Relaxed structures: ScAlN2

The amount of Si in ScAlN2 was varied, by putting it in place of one Al atom in cells of 36, 24 and 16 atoms. In each cell the atoms and the lattice relaxed.

Si substituting for Al in ScAlN2 (P3m1), 11.1% Si, spin-polarized, relaxed in PBE (VASP):
{"group": "R3m", "cell": {"a": 9.939, "c": 15.848}, "sites": [["Al", "3a", 0, 0, 0.4463], ["Al", "3a", 0, 0, 0.7786], ["Al", "18c", 0.0033, 0.3347, 0.1127], ["N", "3a", 0, 0, 0.2238], ["N", "3a", 0, 0, 0.565], ["N", "3a", 0, 0, 0.8972], ["N", "9b", 0.2065, 0.1032, 0.081], ["N", "9b", 0.2212, 0.1106, 0.4117], ["N", "9b", 0.2218, 0.4436, 0.4134], ["N", "18c", 0.0009, 0.3341, 0.8982], ["Sc", "9b", 0.2214, 0.1107, 0.9405], ["Sc", "9b", 0.2217, 0.1108, 0.2742], ["Sc", "9b", 0.2217, 0.1109, 0.6094], ["Si", "3a", 0, 0, 0.1131]]}

Si substituting for Al in ScAlN2 (P3m1), 16.7% Si, spin-polarized, relaxed in PBE (VASP):
{"group": "P31m", "cell": {"a": 5.714, "c": 10.643}, "sites": [["Al", "1a", 0, 0, 0.001], ["Al", "2b", "1/3", "2/3", 0.0013], ["Al", "2b", "1/3", "2/3", 0.5043], ["N", "1a", 0, 0, 0.1773], ["N", "1a", 0, 0, 0.6704], ["N", "2b", "1/3", "2/3", 0.1794], ["N", "2b", "1/3", "2/3", 0.6796], ["N", "3c", 0, 0.3101, 0.4566], ["N", "3c", 0, 0.333, 0.9505], ["Sc", "3c", 0, 0.3314, 0.2443], ["Sc", "3c", 0, 0.3331, 0.7474], ["Si", "1a", 0, 0, 0.5059]]}

Si substituting for Al in ScAlN2 (P3m1), 25% Si, relaxed in PBE (VASP):
16
Lattice="-3.2986 0.0045 -5.3268 3.2986 0.0045 -5.3268 3.2986 -5.6952 0.0049" pbc="T T T"
N 1.649 -4.731 -8.848
N 0.006 -1.892 -8.756
Sc 1.649 -2.839 -8.053
Sc -0.021 0.004 -8.027
N 1.649 -2.848 -5.866
N 3.414 -5.628 -5.789
Al 1.649 -4.721 -5.285
Si 4.948 -4.743 -5.269
Al 0.026 -1.908 -5.303
Al 3.272 -1.908 -5.303
N 1.649 -4.747 -3.404
N -0.006 -1.897 -3.429
Sc 1.649 -2.826 -2.682
Sc 0.021 -0.001 -2.7
N 3.184 -5.633 -0.462
N 1.649 -2.973 -0.469
